Relaxed structures: CaNb3O8

In CaNb3O8, a fraction x of the Nb atoms was replaced by Ta. Every composition used one cell of 12 atoms with 3 of these sites, and the atoms and the lattice relaxed.

CaTaNb2O8 (Cm), relaxed in PBEsol (GPAW):
{"group": "Cm", "cell": {"a": 13.116, "b": 3.895, "c": 6.904, "beta": 105.26}, "sites": [["Ca", "2a", 0.0022, 0, 0.994], ["Nb", "2a", 0.1136, 0.5, 0.4154], ["Nb", "2a", 0.2048, 0.5, 0.9889], ["O", "2a", 0.0654, 0, 0.3834], ["O", "2a", 0.0767, 0.5, 0.0949], ["O", "2a", 0.1619, 0.5, 0.6977], ["O", "2a", 0.1873, 0, 0.9885], ["O", "2a", 0.2518, 0.5, 0.361], ["O", "2a", 0.3518, 0.5, 0.0875], ["O", "2a", 0.4287, 0.5, 0.6761], ["O", "2a", 0.4452, 0, 0.3852], ["Ta", "2a", 0.4058, 0.5, 0.4094]]}

CaTa2NbO8 (Cm), relaxed in PBEsol (GPAW):
{"group": "Cm", "cell": {"a": 13.138, "b": 3.91, "c": 6.867, "beta": 105.0}, "sites": [["Ca", "2a", 0.0026, 0, 0.9915], ["Nb", "2a", 0.1125, 0.5, 0.4157], ["O", "2a", 0.0649, 0, 0.3836], ["O", "2a", 0.0756, 0.5, 0.0927], ["O", "2a", 0.163, 0.5, 0.7013], ["O", "2a", 0.1897, 0, 0.9935], ["O", "2a", 0.2507, 0.5, 0.3527], ["O", "2a", 0.3545, 0.5, 0.0875], ["O", "2a", 0.424, 0.5, 0.6752], ["O", "2a", 0.446, 0, 0.3865], ["Ta", "2a", 0.2058, 0.5, 0.9937], ["Ta", "2a", 0.406, 0.5, 0.4082]]}

CaTa3O8 (Cm), relaxed in PBEsol (GPAW):
{"group": "Cm", "cell": {"a": 13.146, "b": 3.917, "c": 6.87, "beta": 104.93}, "sites": [["Ca", "2a", 0.0024, 0, 0.9896], ["O", "2a", 0.0666, 0, 0.3851], ["O", "2a", 0.0749, 0.5, 0.0942], ["O", "2a", 0.1622, 0.5, 0.7014], ["O", "2a", 0.1894, 0, 0.9946], ["O", "2a", 0.2501, 0.5, 0.3542], ["O", "2a", 0.3544, 0.5, 0.0877], ["O", "2a", 0.4242, 0.5, 0.6744], ["O", "2a", 0.4479, 0, 0.3859], ["Ta", "2a", 0.1119, 0.5, 0.4141], ["Ta", "2a", 0.2056, 0.5, 0.9935], ["Ta", "2a", 0.4057, 0.5, 0.4073]]}
